Relaxed structures: Fe3Sn

In Fe3Sn, one Fe atom in 18 was replaced by Co or Ni. All runs used one cell of 24 atoms, in which the atoms and the lattice relaxed.

Co substituting for Fe in Fe3Sn (P63/mmc), 1 in 18, spin-polarized, relaxed in PBEsol (VASP):
24
Lattice="5.328 0 4.2524 -2.6639 4.6471 4.2523 -2.6639 -4.6471 4.2523" pbc="T T T"
Fe -1.219 -0.697 3.187
Fe 1.208 -0.691 3.192
Fe -0.004 1.422 3.186
Fe -1.463 -3.955 5.318
Sn -2.638 -1.551 5.312
Sn 2.638 -1.551 5.319
Co 0 -1.496 5.315
Fe -1.204 0.708 5.32
Fe 1.204 0.708 5.311
Fe 4.1 0.713 5.313
Sn 0 3.096 5.315
Fe -2.666 3.232 5.315
Fe 2.664 -3.239 7.442
Sn -0.002 -3.084 7.429
Fe -4.104 -0.704 7.436
Fe -1.208 -0.691 7.438
Fe 1.219 -0.697 7.444
Fe 0.004 1.422 7.445
Sn 2.664 1.559 7.442
Fe 1.44 3.943 7.447
Sn -2.662 1.563 7.455
Fe 0.002 -1.415 9.568
Fe -1.201 0.692 9.565
Fe 1.228 0.713 9.57

Ni substituting for Fe in Fe3Sn (P63/mmc), 1 in 18, spin-polarized, relaxed in PBEsol (VASP):
24
Lattice="5.324 0 4.2548 -2.6605 4.6492 4.2529 -2.6605 -4.6492 4.2529" pbc="T T T"
Fe -1.212 -0.691 3.182
Fe 1.216 -0.686 3.192
Fe -0.001 1.427 3.183
Fe -1.473 -3.964 5.319
Sn -2.635 -1.548 5.31
Ni 0.001 -1.529 5.317
Sn 2.637 -1.548 5.324
Fe -1.206 0.707 5.318
Fe 1.209 0.707 5.316
Fe 4.092 0.717 5.319
Sn 0.001 3.094 5.317
Fe -2.663 3.226 5.315
Fe 2.663 -3.231 7.444
Sn 0 -3.081 7.43
Fe -4.102 -0.703 7.435
Fe -1.214 -0.686 7.442
Sn 2.663 1.56 7.444
Fe 1.214 -0.691 7.452
Fe 0.003 1.427 7.451
Sn -2.658 1.568 7.456
Fe 1.444 3.946 7.452
Fe 0.005 -1.424 9.572
Fe -1.185 0.685 9.568
Fe 1.235 0.717 9.57
